Relaxed structures: VZnHgGa

The Hg and Zn atoms of VZnHgGa were arranged in different patterns on the sites that they share. All patterns used one cell of 16 atoms with 8 of these sites, and the atoms and the lattice relaxed.

VZnHgGa (Amm2), relaxed in r2SCAN:
{"group": "Amm2", "cell": {"a": 3.863, "b": 8.26, "c": 7.865}, "sites": [["Ga", "4e", 0.5, 0.2432, 0.0028], ["Hg", "2a", 0, 0, 0.4891], ["Hg", "2b", 0.5, 0, 0.7636], ["V", "4d", 0, 0.2421, 0.2461], ["Zn", "2a", 0, 0, 0.0109], ["Zn", "2b", 0.5, 0, 0.2387]]}

VZnHgGa (Amm2), relaxed in PBEsol:
{"group": "Amm2", "cell": {"a": 3.837, "b": 8.206, "c": 7.82}, "sites": [["Ga", "4e", 0.5, 0.2437, 0.0024], ["Hg", "2a", 0, 0, 0.49], ["Hg", "2b", 0.5, 0, 0.7631], ["V", "4d", 0, 0.242, 0.2464], ["Zn", "2a", 0, 0, 0.0103], ["Zn", "2b", 0.5, 0, 0.239]]}

VZnHgGa (I4/mmm), relaxed in PBEsol:
{"group": "I4/mmm", "cell": {"a": 7.748, "c": 8.209}, "sites": [["Ga", "8f", 0.25, 0.25, 0.25], ["Hg", "8i", 0, 0.2603, 0], ["V", "4d", 0, 0.5, 0.25], ["V", "4e", 0, 0, 0.2648], ["Zn", "8j", 0, 0.2399, 0.5]]}

VZnHgGa (Pmma), relaxed in r2SCAN:
{"group": "Pmma", "cell": {"a": 5.592, "b": 4.04, "c": 5.559}, "sites": [["Ga", "2e", 0.25, 0, 0.7682], ["Hg", "2d", 0, 0.5, 0.5], ["V", "2e", 0.25, 0, 0.2312], ["Zn", "2b", 0, 0.5, 0]]}

VZnHgGa (Pmma), relaxed in PBEsol:
{"group": "Pmma", "cell": {"a": 5.56, "b": 4.005, "c": 5.535}, "sites": [["Ga", "2f", 0.25, 0.5, 0.7659], ["Hg", "2c", 0, 0, 0.5], ["V", "2f", 0.25, 0.5, 0.2295], ["Zn", "2a", 0, 0, 0]]}
